Relaxed structures: BaF2

Hydrostatic pressure was applied to BaF2. The atoms and the lattice relaxed at each pressure.

BaF2 (P63/mmc), unstable to distortion according to a learned potential, relaxed in r2SCAN (VASP):
{"group": "P6_3/mmc", "cell": {"a": 4.4, "c": 5.989}, "sites": [["Ba", "2c", "1/3", "2/3", 0.25], ["F", "2a", 0, 0, 0], ["F", "2d", "1/3", "2/3", 0.75]]}

BaF2 (P63/mmc), unstable to distortion according to a learned potential, relaxed in PBEsol (VASP):
{"group": "P6_3/mmc", "cell": {"a": 4.356, "c": 5.974}, "sites": [["Ba", "2c", "1/3", "2/3", 0.25], ["F", "2a", 0, 0, 0], ["F", "2d", "1/3", "2/3", 0.75]]}

BaF2 (P63/mmc), unstable to distortion according to a learned potential, relaxed in LDA (GPAW):
{"group": "P6_3/mmc", "cell": {"a": 4.33, "c": 5.755}, "sites": [["Ba", "2c", "1/3", "2/3", 0.25], ["F", "2a", 0, 0, 0], ["F", "2d", "1/3", "2/3", 0.75]]}

BaF2 (P63/mmc), unstable to distortion according to a learned potential, relaxed in r2SCAN+D3(BJ) (VASP):
{"group": "P6_3/mmc", "cell": {"a": 4.391, "c": 5.938}, "sites": [["Ba", "2c", "1/3", "2/3", 0.25], ["F", "2a", 0, 0, 0], ["F", "2d", "1/3", "2/3", 0.75]]}

BaF2 (P63/mmc), at 4 GPa, relaxed in r2SCAN (VASP):
{"group": "P6_3/mmc", "cell": {"a": 4.356, "c": 5.775}, "sites": [["Ba", "2c", "1/3", "2/3", 0.25], ["F", "2a", 0, 0, 0], ["F", "2d", "1/3", "2/3", 0.75]]}

BaF2 (P63/mmc), at 4 GPa, relaxed in PBEsol (VASP):
{"group": "P6_3/mmc", "cell": {"a": 4.316, "c": 5.742}, "sites": [["Ba", "2c", "1/3", "2/3", 0.25], ["F", "2a", 0, 0, 0], ["F", "2d", "1/3", "2/3", 0.75]]}

BaF2 (P63/mmc), at 4 GPa, relaxed in LDA (GPAW):
{"group": "P6_3/mmc", "cell": {"a": 4.29, "c": 5.598}, "sites": [["Ba", "2c", "1/3", "2/3", 0.25], ["F", "2a", 0, 0, 0], ["F", "2d", "1/3", "2/3", 0.75]]}

BaF2 (P63/mmc), at 8 GPa, relaxed in r2SCAN (VASP):
{"group": "P6_3/mmc", "cell": {"a": 4.316, "c": 5.634}, "sites": [["Ba", "2c", "1/3", "2/3", 0.25], ["F", "2a", 0, 0, 0], ["F", "2d", "1/3", "2/3", 0.75]]}

BaF2 (P63/mmc), at 8 GPa, relaxed in PBEsol (VASP):
{"group": "P6_3/mmc", "cell": {"a": 4.278, "c": 5.596}, "sites": [["Ba", "2c", "1/3", "2/3", 0.25], ["F", "2a", 0, 0, 0], ["F", "2d", "1/3", "2/3", 0.75]]}

BaF2 (P63/mmc), at 8 GPa, relaxed in LDA (GPAW):
{"group": "P6_3/mmc", "cell": {"a": 4.255, "c": 5.486}, "sites": [["Ba", "2c", "1/3", "2/3", 0.25], ["F", "2a", 0, 0, 0], ["F", "2d", "1/3", "2/3", 0.75]]}

BaF2 (P63/mmc), at 12 GPa, relaxed in r2SCAN (VASP):
{"group": "P6_3/mmc", "cell": {"a": 4.281, "c": 5.53}, "sites": [["Ba", "2c", "1/3", "2/3", 0.25], ["F", "2a", 0, 0, 0], ["F", "2d", "1/3", "2/3", 0.75]]}

BaF2 (P63/mmc), at 12 GPa, relaxed in PBEsol (VASP):
{"group": "P6_3/mmc", "cell": {"a": 4.243, "c": 5.489}, "sites": [["Ba", "2c", "1/3", "2/3", 0.25], ["F", "2a", 0, 0, 0], ["F", "2d", "1/3", "2/3", 0.75]]}

BaF2 (P63/mmc), at 12 GPa, relaxed in LDA (GPAW):
{"group": "P6_3/mmc", "cell": {"a": 4.223, "c": 5.399}, "sites": [["Ba", "2c", "1/3", "2/3", 0.25], ["F", "2a", 0, 0, 0], ["F", "2d", "1/3", "2/3", 0.75]]}

BaF2 (P63/mmc), at 16 GPa, relaxed in r2SCAN (VASP):
{"group": "P6_3/mmc", "cell": {"a": 4.248, "c": 5.446}, "sites": [["Ba", "2c", "1/3", "2/3", 0.25], ["F", "2a", 0, 0, 0], ["F", "2d", "1/3", "2/3", 0.75]]}

BaF2 (P63/mmc), at 16 GPa, relaxed in PBEsol (VASP):
{"group": "P6_3/mmc", "cell": {"a": 4.212, "c": 5.403}, "sites": [["Ba", "2c", "1/3", "2/3", 0.25], ["F", "2a", 0, 0, 0], ["F", "2d", "1/3", "2/3", 0.75]]}

BaF2 (P63/mmc), at 16 GPa, relaxed in LDA (GPAW):
{"group": "P6_3/mmc", "cell": {"a": 4.193, "c": 5.329}, "sites": [["Ba", "2c", "1/3", "2/3", 0.25], ["F", "2a", 0, 0, 0], ["F", "2d", "1/3", "2/3", 0.75]]}

BaF2 (P63/mmc), at 16 GPa, relaxed in r2SCAN+D3(BJ) (VASP):
{"group": "P6_3/mmc", "cell": {"a": 4.24, "c": 5.426}, "sites": [["Ba", "2c", "1/3", "2/3", 0.25], ["F", "2a", 0, 0, 0], ["F", "2d", "1/3", "2/3", 0.75]]}
